Relaxed structures: Ti5NbC3N3

A uniaxial stress strained Ti5NbC3N3 along [1-100]. Positive strain is tensile. The atoms and the rest of the lattice relaxed, so that the only stress is the imposed one.

Ti5NbC3N3 (P3m1), -1% uniaxial strain along [1-100], relaxed in PBE (Quantum ESPRESSO):
{"group": "Cm", "cell": {"a": 5.228, "b": 3.055, "c": 15.059, "beta": 90.06}, "sites": [["C", "2a", 0.0006, 0, 0.2472], ["C", "2a", 0.1659, 0.5, 0.5888], ["C", "2a", 0.3332, 0, 0.9174], ["N", "2a", 0.1669, 0.5, 0.0823], ["N", "2a", 0.3341, 0, 0.4119], ["N", "2a", 0.4995, 0.5, 0.7527], ["Nb", "2a", 0.0001, 0, 0.5024], ["Ti", "2a", 0.1668, 0.5, 0.8361], ["Ti", "2a", 0.1669, 0.5, 0.3281], ["Ti", "2a", 0.3323, 0, 0.6686], ["Ti", "2a", 0.3341, 0, 0.1654], ["Ti", "2a", 0.4996, 0.5, 0.9991]]}

Ti5NbC3N3 (P3m1), -2% uniaxial strain along [1-100], relaxed in PBE (Quantum ESPRESSO):
{"group": "Cm", "cell": {"a": 5.175, "b": 3.061, "c": 15.097, "beta": 90.16}, "sites": [["C", "2a", 0.0011, 0, 0.2472], ["C", "2a", 0.1652, 0.5, 0.5889], ["C", "2a", 0.3331, 0, 0.9175], ["N", "2a", 0.1671, 0.5, 0.0822], ["N", "2a", 0.3348, 0, 0.4118], ["N", "2a", 0.499, 0.5, 0.7527], ["Nb", "2a", 0.0002, 0, 0.5024], ["Ti", "2a", 0.1669, 0.5, 0.8362], ["Ti", "2a", 0.1672, 0.5, 0.328], ["Ti", "2a", 0.3313, 0, 0.6687], ["Ti", "2a", 0.3348, 0, 0.1654], ["Ti", "2a", 0.4993, 0.5, 0.9991]]}

Ti5NbC3N3 (P3m1), -3% uniaxial strain along [1-100], relaxed in PBE (Quantum ESPRESSO):
{"group": "Cm", "cell": {"a": 5.123, "b": 3.068, "c": 15.135, "beta": 90.29}, "sites": [["C", "2a", 0.0016, 0, 0.2471], ["C", "2a", 0.1645, 0.5, 0.5891], ["C", "2a", 0.3329, 0, 0.9175], ["N", "2a", 0.1674, 0.5, 0.0822], ["N", "2a", 0.3354, 0, 0.4116], ["N", "2a", 0.4985, 0.5, 0.7528], ["Nb", "2a", 0.0003, 0, 0.5024], ["Ti", "2a", 0.167, 0.5, 0.8362], ["Ti", "2a", 0.1675, 0.5, 0.3279], ["Ti", "2a", 0.3304, 0, 0.6687], ["Ti", "2a", 0.3354, 0, 0.1654], ["Ti", "2a", 0.4991, 0.5, 0.999]]}

Ti5NbC3N3 (P3m1), -3% uniaxial strain along [1-100], other dimensions held, relaxed in PBE (Quantum ESPRESSO):
{"group": "Cm", "cell": {"a": 5.123, "b": 3.049, "c": 15.021, "beta": 90.0}, "sites": [["C", "2a", 0.0014, 0, 0.247], ["C", "2a", 0.1648, 0.5, 0.5892], ["C", "2a", 0.333, 0, 0.9175], ["N", "2a", 0.1672, 0.5, 0.0822], ["N", "2a", 0.3352, 0, 0.4115], ["N", "2a", 0.4986, 0.5, 0.7528], ["Nb", "2a", 0.0006, 0, 0.5023], ["Ti", "2a", 0.1671, 0.5, 0.328], ["Ti", "2a", 0.1672, 0.5, 0.8362], ["Ti", "2a", 0.3305, 0, 0.6689], ["Ti", "2a", 0.3355, 0, 0.1653], ["Ti", "2a", 0.4989, 0.5, 0.9991]]}
